Relaxed structures: Cd3Zn3S4Te2

One point defect at a time was put into Cd3Zn3S4Te2: Zn vacancy (site 1 of 3); Te-on-Zn antisite (site 1 of 3); Te vacancy (next to 1 Cd and 3 Zn). The perfect cell has 36 atoms. Its lattice was held, and the atoms relaxed.

Cd3Zn3S4Te2 (Cm), relaxed in HSE06:
{"group": "Cm", "cell": {"a": 15.397, "b": 4.157, "c": 9.957, "beta": 105.46}, "sites": [["Cd", "2a", 0.1132, 0, 0.2261], ["Cd", "2a", 0.3834, 0, 0.2818], ["Cd", "2a", 0.4525, 0, 0.9084], ["S", "2a", 0.0154, 0.5, 0.1689], ["S", "2a", 0.1871, 0, 0.4864], ["S", "2a", 0.2328, 0, 0.0909], ["S", "2a", 0.4016, 0.5, 0.4379], ["Te", "2a", 0.0742, 0.5, 0.7488], ["Te", "2a", 0.3369, 0.5, 0.8147], ["Zn", "2a", 0.0578, 0, 0.5839], ["Zn", "2a", 0.2204, 0.5, 0.9616], ["Zn", "2a", 0.2748, 0.5, 0.5405]]}

Cd3Zn3S4Te2 (Cm), relaxed in PBEsol:
{"group": "Cm", "cell": {"a": 15.212, "b": 4.105, "c": 9.848, "beta": 105.58}, "sites": [["Cd", "2a", 0.1137, 0, 0.2265], ["Cd", "2a", 0.3824, 0, 0.2815], ["Cd", "2a", 0.4538, 0, 0.9095], ["S", "2a", 0.0153, 0.5, 0.1705], ["S", "2a", 0.1878, 0, 0.4876], ["S", "2a", 0.2321, 0, 0.0892], ["S", "2a", 0.4014, 0.5, 0.4388], ["Te", "2a", 0.0742, 0.5, 0.7473], ["Te", "2a", 0.3367, 0.5, 0.8149], ["Zn", "2a", 0.0577, 0, 0.5821], ["Zn", "2a", 0.22, 0.5, 0.9613], ["Zn", "2a", 0.2749, 0.5, 0.5407]]}

A neutral Zn vacancy (site 1 of 3) in Cd3Zn3S4Te2 (Cm), 36-atom cell, relaxed in HSE06:
35
Lattice="7.6986 -6.236 0.0018 7.6986 6.236 0.0018 -2.656 0 9.5963" pbc="T T T"
S 11.082 -2.272 0.873
S 11.082 2.272 0.873
S 3.378 0 0.977
S 7.398 -4.206 1.549
S 7.398 4.206 1.549
S 7.625 0 1.707
Cd 8.913 -2.213 2.083
Cd 1.102 0 2.143
Cd 8.913 2.213 2.083
Cd 5.084 -4.102 2.697
Cd 5.262 0 2.729
Cd 5.084 4.102 2.697
S 12.688 0 4.182
S 5.099 -2.041 4.282
S 5.099 2.041 4.282
S 9.302 -2.169 4.618
S 1.55 0 4.649
S 9.302 2.169 4.618
Zn 10.483 0 5.071
Zn 2.827 -2.034 5.164
Zn 2.827 2.034 5.164
Zn 7.114 -2.16 5.62
Zn -0.704 0 5.602
Zn 7.114 2.16 5.62
Te 6.761 -4.213 7.276
Te 7.353 0 7.262
Te 6.761 4.213 7.276
Te 10.13 0 7.696
Te 3.065 -1.92 7.803
Te 3.065 1.92 7.803
Cd 4.302 -4.171 8.674
Cd 4.302 4.171 8.674
Cd 4.819 0 8.833
Zn 0.846 -1.985 9.316
Zn 0.846 1.985 9.316

A neutral Zn vacancy (site 1 of 3) in Cd3Zn3S4Te2 (Cm), 36-atom cell, relaxed in PBEsol:
35
Lattice="7.606 -6.1579 -0.0077 7.606 6.1579 -0.0077 -2.6358 0 9.4889" pbc="T T T"
S 10.947 -2.197 0.803
S 10.947 2.197 0.803
S 3.328 0 0.95
S 7.301 -4.145 1.525
S 7.301 4.145 1.525
S 7.527 0 1.702
Cd 8.814 -2.187 2.05
Cd 1.08 0 2.115
Cd 8.814 2.187 2.05
Cd 5.006 -4.052 2.654
Cd 5.183 0 2.69
Cd 5.006 4.052 2.654
S 12.532 0 4.125
S 5.017 -2.021 4.232
S 5.017 2.021 4.232
S 9.184 -2.134 4.567
S 1.53 0 4.598
S 9.184 2.134 4.567
Zn 10.358 0 5.032
Zn 2.779 -2.013 5.106
Zn 2.779 2.013 5.106
Zn 7.011 -2.118 5.547
Zn -0.694 0 5.516
Zn 7.011 2.118 5.547
Te 6.689 -4.161 7.175
Te 7.207 0 7.167
Te 6.689 4.161 7.175
Te 10.037 0 7.63
Te 3.015 -1.881 7.715
Te 3.015 1.881 7.715
Cd 4.251 -4.133 8.553
Cd 4.251 4.133 8.553
Cd 4.799 0 8.734
Zn 0.827 -1.969 9.213
Zn 0.827 1.969 9.213

A neutral Zn vacancy (site 1 of 3) in Cd3Zn3S4Te2 (Cm), 36-atom cell, relaxed in r2SCAN:
35
Lattice="7.6746 -6.2134 -0.0056 7.6746 6.2134 -0.0056 -2.6569 0 9.5616" pbc="T T T"
S 11.042 -2.255 0.834
S 11.042 2.255 0.834
S 3.362 0 0.946
S 7.363 -4.193 1.544
S 7.363 4.193 1.544
S 7.594 0 1.713
Cd 8.884 -2.21 2.065
Cd 1.102 0 2.132
Cd 8.884 2.21 2.065
Cd 5.048 -4.088 2.686
Cd 5.228 0 2.709
Cd 5.048 4.088 2.686
S 12.64 0 4.17
S 5.069 -2.033 4.273
S 5.069 2.033 4.273
S 9.271 -2.163 4.6
S 1.549 0 4.636
S 9.271 2.163 4.6
Zn 10.45 0 5.06
Zn 2.811 -2.028 5.15
Zn 2.811 2.028 5.15
Zn 7.085 -2.147 5.586
Zn -0.695 0 5.57
Zn 7.085 2.147 5.586
Te 6.746 -4.198 7.228
Te 7.291 0 7.212
Te 6.746 4.198 7.228
Te 10.108 0 7.671
Te 3.052 -1.912 7.776
Te 3.052 1.912 7.776
Cd 4.291 -4.174 8.629
Cd 4.291 4.174 8.629
Cd 4.828 0 8.799
Zn 0.84 -1.982 9.27
Zn 0.84 1.982 9.27

A neutral Te-on-Zn antisite (site 1 of 3) in Cd3Zn3S4Te2 (Cm), 36-atom cell, relaxed in HSE06:
36
Lattice="7.6986 -6.236 0.0018 7.6986 6.236 0.0018 -2.656 0 9.5963" pbc="T T T"
Te 11.515 0 0.433
S 3.348 0 0.854
S 11.085 -2.549 1.023
S 11.085 2.549 1.023
S 7.576 0 1.5
S 7.454 -4.19 1.636
S 7.454 4.19 1.636
Cd 8.823 -2.123 2.134
Cd 8.823 2.123 2.134
Cd 1.163 0 2.156
Cd 5.239 0 2.611
Cd 5.181 -4.174 2.804
Cd 5.181 4.174 2.804
S 4.988 -2.037 4.154
S 4.988 2.037 4.154
S 12.601 0 4.31
S 9.24 -2.106 4.639
S 9.24 2.106 4.639
S 1.542 0 4.66
Zn 2.789 -2.06 5.146
Zn 10.284 0 5.09
Zn 2.789 2.06 5.146
Zn 6.937 -2.037 5.534
Zn 6.937 2.037 5.534
Zn -0.703 0 5.626
Te 7.024 0 7.042
Te 6.801 -4.14 7.156
Te 6.801 4.14 7.156
Te 3.064 -2.05 7.765
Te 3.064 2.05 7.765
Te 10.602 0 7.903
Cd 4.754 0 8.537
Cd 4.538 -4.145 8.745
Cd 4.538 4.145 8.745
Zn 0.858 -1.906 9.103
Zn 0.858 1.906 9.103

A neutral Te-on-Zn antisite (site 1 of 3) in Cd3Zn3S4Te2 (Cm), 36-atom cell, relaxed in PBEsol:
36
Lattice="7.606 -6.1579 -0.0077 7.606 6.1579 -0.0077 -2.6358 0 9.4889" pbc="T T T"
Te 11.366 0 0.45
S 3.305 0 0.824
S 10.941 -2.555 1
S 10.941 2.555 1
S 7.483 0 1.474
S 7.353 -4.139 1.62
S 7.353 4.139 1.62
Cd 8.717 -2.096 2.101
Cd 1.154 0 2.125
Cd 8.717 2.096 2.101
Cd 5.169 0 2.565
Cd 5.104 -4.136 2.77
Cd 5.104 4.136 2.77
S 4.916 -2.008 4.106
S 4.916 2.008 4.106
S 12.435 0 4.274
S 9.118 -2.084 4.587
S 1.52 0 4.61
S 9.118 2.084 4.587
Zn 10.151 0 5.032
Zn 2.744 -2.035 5.077
Zn 2.744 2.035 5.077
Zn 6.847 -2.003 5.448
Zn 6.847 2.003 5.448
Zn -0.692 0 5.549
Te 6.708 -4.082 7.048
Te 6.983 0 6.973
Te 6.708 4.082 7.048
Te 3.024 -2.019 7.666
Te 3.024 2.019 7.666
Te 10.463 0 7.773
Cd 4.714 0 8.433
Cd 4.477 -4.105 8.645
Cd 4.477 4.105 8.645
Zn 0.833 -1.873 8.973
Zn 0.833 1.873 8.973

A neutral Te-on-Zn antisite (site 1 of 3) in Cd3Zn3S4Te2 (Cm), 36-atom cell, relaxed in r2SCAN:
36
Lattice="7.6746 -6.2134 -0.0056 7.6746 6.2134 -0.0056 -2.6569 0 9.5616" pbc="T T T"
Te 11.478 0 0.439
S 3.331 0 0.817
S 11.042 -2.572 1.005
S 11.042 2.572 1.005
S 7.543 0 1.495
S 7.419 -4.177 1.64
S 7.419 4.177 1.64
Cd 8.795 -2.115 2.116
Cd 1.168 0 2.142
Cd 8.795 2.115 2.116
Cd 5.203 0 2.587
Cd 5.147 -4.169 2.8
Cd 5.147 4.169 2.8
S 4.959 -2.027 4.141
S 4.959 2.027 4.141
S 12.548 0 4.316
S 9.211 -2.1 4.62
S 1.54 0 4.647
S 9.211 2.1 4.62
Zn 2.775 -2.053 5.124
Zn 10.244 0 5.075
Zn 2.775 2.053 5.124
Zn 6.914 -2.028 5.49
Zn 6.914 2.028 5.49
Zn -0.692 0 5.599
Te 7.001 0 6.995
Te 6.777 -4.121 7.104
Te 6.777 4.121 7.104
Te 3.049 -2.044 7.729
Te 3.049 2.044 7.729
Te 10.57 0 7.852
Cd 4.745 0 8.502
Cd 4.53 -4.131 8.715
Cd 4.53 4.131 8.715
Zn 0.847 -1.897 9.044
Zn 0.847 1.897 9.044

A neutral Te vacancy (next to 1 Cd and 3 Zn) in Cd3Zn3S4Te2 (Cm), 36-atom cell, relaxed in HSE06:
35
Lattice="7.6986 -6.236 0.0018 7.6986 6.236 0.0018 -2.656 0 9.5963" pbc="T T T"
S 11.051 -2.158 0.878
S 3.363 0 0.938
S 11.051 2.158 0.878
S 7.442 -4.192 1.597
S 7.529 0 1.631
S 7.442 4.192 1.597
Cd 8.833 -2.114 2.113
Cd 8.833 2.114 2.113
Cd 1.132 0 2.185
Cd 5.117 -4.184 2.693
Cd 5.25 0 2.688
Cd 5.117 4.184 2.693
S 5.028 -2.071 4.238
S 5.028 2.071 4.238
S 12.673 0 4.263
S 9.246 -2.132 4.675
S 1.562 0 4.702
S 9.246 2.132 4.675
Zn 10.458 0 5.227
Zn 2.775 -2.054 5.32
Zn 2.775 2.054 5.32
Zn 7.03 -2.432 5.378
Zn 7.03 2.432 5.378
Zn -0.672 0 5.682
Te 6.844 -4.154 7.307
Te 6.844 4.154 7.307
Te 10.374 0 7.831
Te 3.231 -1.857 7.894
Te 3.231 1.857 7.894
Cd 5.416 0 8.543
Cd 4.365 -4.218 8.678
Cd 4.365 4.218 8.678
Zn 7.962 0 9.024
Zn 0.988 -2.032 9.281
Zn 0.988 2.032 9.281

A neutral Te vacancy (next to 1 Cd and 3 Zn) in Cd3Zn3S4Te2 (Cm), 36-atom cell, relaxed in PBEsol:
35
Lattice="7.606 -6.1579 -0.0077 7.606 6.1579 -0.0077 -2.6358 0 9.4889" pbc="T T T"
S 10.918 -2.108 0.839
S 10.918 2.108 0.839
S 3.314 0 0.908
S 7.346 -4.137 1.575
S 7.421 0 1.558
S 7.346 4.137 1.575
Cd 8.721 -2.08 2.079
Cd 8.721 2.08 2.079
Cd 1.118 0 2.164
Cd 5.177 0 2.644
Cd 5.051 -4.131 2.667
Cd 5.051 4.131 2.667
S 4.943 -2.039 4.191
S 12.517 0 4.217
S 4.943 2.039 4.191
S 9.129 -2.097 4.614
S 9.129 2.097 4.614
S 1.539 0 4.655
Zn 10.319 0 5.145
Zn 6.932 -2.382 5.315
Zn 2.727 -2.036 5.256
Zn 2.727 2.036 5.256
Zn 6.932 2.382 5.315
Zn -0.666 0 5.61
Te 6.76 -4.101 7.219
Te 6.76 4.101 7.219
Te 10.224 0 7.723
Te 3.192 -1.817 7.802
Te 3.192 1.817 7.802
Cd 5.385 0 8.4
Cd 4.306 -4.172 8.572
Cd 4.306 4.172 8.572
Zn 7.877 0 8.947
Zn 0.972 -2.013 9.172
Zn 0.972 2.013 9.172

A neutral Te vacancy (next to 1 Cd and 3 Zn) in Cd3Zn3S4Te2 (Cm), 36-atom cell, relaxed in r2SCAN:
35
Lattice="7.6746 -6.2134 -0.0056 7.6746 6.2134 -0.0056 -2.6569 0 9.5616" pbc="T T T"
S 11.013 -2.143 0.848
S 11.013 2.143 0.848
S 3.346 0 0.909
S 7.409 -4.18 1.597
S 7.491 0 1.598
S 7.409 4.18 1.597
Cd 8.8 -2.103 2.092
Cd 8.8 2.103 2.092
Cd 1.134 0 2.182
Cd 5.086 -4.17 2.687
Cd 5.22 0 2.667
Cd 5.086 4.17 2.687
S 5.001 -2.058 4.233
S 5.001 2.058 4.233
S 12.625 0 4.256
S 9.214 -2.123 4.653
S 1.561 0 4.695
S 9.214 2.123 4.653
Zn 10.415 0 5.193
Zn 7.006 -2.417 5.344
Zn 2.763 -2.05 5.305
Zn 2.763 2.05 5.305
Zn 7.006 2.417 5.344
Zn -0.664 0 5.661
Te 6.823 -4.135 7.266
Te 6.823 4.135 7.266
Te 10.316 0 7.783
Te 3.218 -1.854 7.867
Te 3.218 1.854 7.867
Cd 5.422 0 8.477
Cd 4.35 -4.218 8.643
Cd 4.35 4.218 8.643
Zn 7.933 0 8.984
Zn 0.98 -2.028 9.236
Zn 0.98 2.028 9.236
